Crystal record: ScB5N6 (Amm2)

This crystal was derived from AlB5N6 (Amm2; itself made from BN by substitution) by replacing Al by Sc.

We optimised the atoms and lattice with plane-wave PBE+D3(BJ) in VASP, keeping the symmetry.

Computing times, on virtual CPUs of a shared server
Method | k-points | One run
PBE+D3(BJ) (VASP) | 11×11×5 | 4.7 min on 1 CPU
One run is the wall time to compute the 12-atom cell from scratch, at fixed geometry with those k-points, plus any analysis of its bands, orbitals and charges, which differs between methods.

A machine-learned potential finds that this structure, once disturbed, distorts and gains at least 454 meV per atom. In PBE+D3(BJ), the valence edge lies off the points of symmetry and was only roughly located, which at times puts the hole mass 10% or more off.

{"space_group": "Amm2 (No. 38)", "abc_angstrom": [6.414, 2.601, 14.407], "angles": [90, 90, 90], "sites": [["B", "2a", 0, 0, 0.9894], ["B", "2b", 0.5, 0, 0.688], ["B", "2a", 0, 0, 0.6606], ["B", "2b", 0.5, 0, 0.3287], ["B", "2a", 0, 0, 0.3252], ["N", "2a", 0, 0, 0.5459], ["N", "2b", 0.5, 0, 0.1459], ["N", "2a", 0, 0, 0.2144], ["N", "2b", 0.5, 0, 0.7846], ["N", "2a", 0, 0, 0.8804], ["N", "2b", 0.5, 0, 0.4239], ["Sc", "2b", 0.5, 0, 0.013]]}

Sc has 3 N at 1.83 to 1.92 Å; B has 3 N at 1.37 to 1.65 Å.

Band gap (eV): PBE+D3(BJ) gives 0.94
Formation energy (eV/atom): PBE+D3(BJ) gives −0.807
Volume per atom (Å³): PBE+D3(BJ) gives 10.01
Harmonic-mean electron mass (m_e): PBE+D3(BJ) gives 0.684
Harmonic-mean hole mass (m_e): PBE+D3(BJ) gives 1.36

In PBE+D3(BJ) the gap is indirect; the valence edge is mainly N p and Sc d; the conduction edge is mainly Sc d. The tight-binding model GFN1-xTB has no result, as it failed a test of convergence.